Crystal record: V3Fe2Si (Fd-3m)

The starting structure is that of Ta3Ni2Si (Fd-3m), with Ta replaced by V, and Ni replaced by Fe.

Method
VASP relaxed the atoms and the lattice in PBE, with PBE PAW potentials (Si, V_pv, Fe_pv), a 520 eV cutoff, Gaussian smearing of 0.1 eV and 4×4×4 k-points along the computed cell's own vectors. The spins are collinear and spin–orbit coupling is left out, so no moment has an orbital part. An atom's moment is the part within a sphere round it, so the atoms' moments needn't add up to the cell's.

Computing times, on virtual CPUs of a shared Intel Xeon server
Method | k-points | Work | Runs | Total CPU time
PBE (VASP) | 4×4×4 | 1 cell of 24 atoms, relaxed | 2 | 60 min
A total includes any relaxation, mostly from another method's geometry, and further runs for band edges, spin states, other properties or references, whose cells and meshes can differ.

The PBE formation energy is against the pure elements, each relaxed by the same method, and has no fitted corrections. In a test on known compounds, such values lay typically 0.05 eV per atom from measured enthalpies, and over 0.18 in one case of ten. It doesn't show whether the crystal is stable against other compounds.

Structure
The crystal is cubic (Fd-3m). Its 24-atom cell in fractional coordinates:
a, b, c = 7.476, 7.476, 7.476 Å; α, β, γ = 60°, 60°, 60°
Si 0.625 0.625 0.625
Si 0.125 0.625 0.625
Si 0.625 0.125 0.625
Si 0.625 0.625 0.125
V 0.1941 0.8059 0.1941
V 0.4441 0.0559 0.0559
V 0.0559 0.4441 0.4441
V 0.4441 0.0559 0.4441
V 0.0559 0.0559 0.4441
V 0.4441 0.4441 0.0559
V 0.1941 0.1941 0.8059
V 0.8059 0.1941 0.1941
V 0.1941 0.8059 0.8059
V 0.8059 0.8059 0.1941
V 0.0559 0.4441 0.0559
V 0.8059 0.1941 0.8059
Fe 0.8369 0.8369 0.8369
Fe 0.7607 0.4131 0.4131
Fe 0.4131 0.7607 0.4131
Fe 0.4131 0.4131 0.7607
Fe 0.8369 0.4893 0.8369
Fe 0.8369 0.8369 0.4893
Fe 0.4893 0.8369 0.8369
Fe 0.4131 0.4131 0.4131

Spin moments in μB, in the same order of atoms:
PBE: 0.00 0.00 0.00 0.00 0.07 0.07 0.07 0.07 0.07 0.07 0.07 0.07 0.07 0.07 0.07 0.07 0.13 0.13 0.13 0.13 0.13 0.13 0.13 0.13

Results
Net spin moment of the 24-atom cell: PBE gives 1.88 μB
Formation energy: PBE gives −0.309 eV/atom
Volume: PBE gives 12.31 Å³ per atom

In PBE the state given has parallel spins, and no gap or one of under 0.1 eV. Its spins started with sizes of 2.5 μB on V and 3 μB on Fe. The crystal was relaxed from a start with parallel spins. No other order was tried, so the true one is left open. The relaxation kept the symmetry of the atoms and their starting spins. Any distortions of under 0.02 Å were then averaged out.